Relaxed structures: MgSnGe2N4

Hydrostatic pressure was applied to MgSnGe2N4. The atoms and the lattice relaxed at each pressure.

MgSnGe2N4 (Cm), unstable to distortion according to a learned potential, relaxed in r2SCAN (VASP):
{"group": "Cm", "cell": {"a": 8.958, "b": 5.598, "c": 5.119, "beta": 123.12}, "sites": [["Ge", "2a", 0.115, 0.5, 0.6208], ["Ge", "2a", 0.3764, 0, 0.8781], ["Mg", "2a", 0.1583, 0, 0.091], ["N", "2a", 0.1027, 0.5, 0.2502], ["N", "2a", 0.3854, 0, 0.533], ["N", "4b", 0.2503, 0.2554, 0.9063], ["Sn", "2a", 0.3618, 0.5, 0.3143]]}

MgSnGe2N4 (Cm), at 5 GPa, relaxed in r2SCAN (VASP):
{"group": "Cm", "cell": {"a": 8.801, "b": 5.531, "c": 5.065, "beta": 123.27}, "sites": [["Ge", "2a", 0.1154, 0.5, 0.6204], ["Ge", "2a", 0.3764, 0, 0.8773], ["Mg", "2a", 0.1504, 0, 0.0843], ["N", "2a", 0.1053, 0.5, 0.251], ["N", "2a", 0.3819, 0, 0.5271], ["N", "4b", 0.2519, 0.2564, 0.9094], ["Sn", "2a", 0.3668, 0.5, 0.3213]]}

MgSnGe2N4 (Cm), at 5 GPa, relaxed in PBEsol (VASP):
{"group": "Cm", "cell": {"a": 8.763, "b": 5.508, "c": 5.063, "beta": 123.36}, "sites": [["Ge", "2a", 0.1156, 0.5, 0.6195], ["Ge", "2a", 0.3767, 0, 0.8767], ["Mg", "2a", 0.1463, 0, 0.0827], ["N", "2a", 0.1066, 0.5, 0.2511], ["N", "2a", 0.3809, 0, 0.5246], ["N", "4b", 0.252, 0.2564, 0.9101], ["Sn", "2a", 0.37, 0.5, 0.3252]]}

MgSnGe2N4 (Cm), at 10 GPa, relaxed in r2SCAN (VASP):
{"group": "Cm", "cell": {"a": 8.67, "b": 5.474, "c": 5.02, "beta": 123.4}, "sites": [["Ge", "2a", 0.1155, 0.5, 0.6198], ["Ge", "2a", 0.3764, 0, 0.8765], ["Mg", "2a", 0.1439, 0, 0.0787], ["N", "2a", 0.1075, 0.5, 0.2517], ["N", "2a", 0.379, 0, 0.5221], ["N", "4b", 0.2533, 0.2573, 0.9121], ["Sn", "2a", 0.3711, 0.5, 0.327]]}

MgSnGe2N4 (Cm), at 10 GPa, relaxed in PBEsol (VASP):
{"group": "Cm", "cell": {"a": 8.624, "b": 5.45, "c": 5.018, "beta": 123.48}, "sites": [["Ge", "2a", 0.1158, 0.5, 0.6189], ["Ge", "2a", 0.3767, 0, 0.8757], ["Mg", "2a", 0.1397, 0, 0.0775], ["N", "2a", 0.1089, 0.5, 0.2517], ["N", "2a", 0.3777, 0, 0.5194], ["N", "4b", 0.2534, 0.2573, 0.913], ["Sn", "2a", 0.3745, 0.5, 0.3309]]}

MgSnGe2N4 (Cm), at 20 GPa, relaxed in r2SCAN (VASP):
{"group": "Cm", "cell": {"a": 8.451, "b": 5.381, "c": 4.948, "beta": 123.56}, "sites": [["Ge", "2a", 0.1158, 0.5, 0.6189], ["Ge", "2a", 0.3764, 0, 0.8748], ["Mg", "2a", 0.1337, 0, 0.0705], ["N", "2a", 0.1108, 0.5, 0.2527], ["N", "2a", 0.374, 0, 0.5139], ["N", "4b", 0.2557, 0.2588, 0.9166], ["Sn", "2a", 0.3781, 0.5, 0.336]]}

MgSnGe2N4 (Cm), at 20 GPa, relaxed in PBEsol (VASP):
{"group": "Cm", "cell": {"a": 8.397, "b": 5.357, "c": 4.949, "beta": 123.66}, "sites": [["Ge", "2a", 0.116, 0.5, 0.6176], ["Ge", "2a", 0.3767, 0, 0.8738], ["Mg", "2a", 0.1292, 0, 0.0691], ["N", "2a", 0.1123, 0.5, 0.2528], ["N", "2a", 0.3724, 0, 0.5108], ["N", "4b", 0.2558, 0.2589, 0.9179], ["Sn", "2a", 0.3819, 0.5, 0.3401]]}
